Crystal record: La2AuAgSb4 (P-4m2)

The starting structure is that of LaAgSb2 (P4/nmm), with half of the Ag replaced by Au in one ordered arrangement.

The geometry is from PBEsol (420 eV cutoff) under symmetry constraints. Values from the machine-learned potential PET-OMat-S and r2SCAN follow a separate relaxation.

Computing times, on virtual CPUs of a shared Intel Xeon (Granite Rapids) server
Method | k-points | One run
PBEsol | 9×9×4 | 35 s on 2 CPUs
r2SCAN | 9×9×4 | 60 s on 4 CPUs
PET-OMat-S | n/a | under 1 s on 1 CPU
One run is the wall time to compute the 8-atom cell from scratch, at fixed geometry with those k-points, plus any analysis of its bands, orbitals and charges, which differs between methods.

The density of states is a broadened average over interpolated bands, and can be 20% or more from the value at the Fermi level itself.

data_La2AuAgSb4
_symmetry_space_group_name_H-M 'P-4m2'
_symmetry_Int_Tables_number 115
_cell_length_a 4.395
_cell_length_b 4.395
_cell_length_c 10.507
_cell_angle_alpha 90
_cell_angle_beta 90
_cell_angle_gamma 90
loop_
_atom_site_label
_atom_site_fract_x
_atom_site_fract_y
_atom_site_fract_z
Ag1 0.5 0.5 0
Sb1 0.5 0 0.1712
Sb2 0 0 0.5
Sb3 0.5 0.5 0.5
La1 0 0.5 0.2553
Au1 0 0 0

At 0 K, PET-OMat-S finds no imaginary vibration in a supercell of 32 atoms.

Property | Method and value
Formation energy (eV/atom) | PBEsol gives −0.796, PET-OMat-S gives −0.762, r2SCAN gives −0.868
Volume per atom (Å³) | PBEsol gives 25.37, PET-OMat-S gives 26.61, r2SCAN gives 26.63
Bulk modulus (GPa) | PET-OMat-S gives 60
Density of states at E_F (states/eV per atom) | PBEsol gives 0.28, r2SCAN gives 0.22

It has no band gap in PBEsol.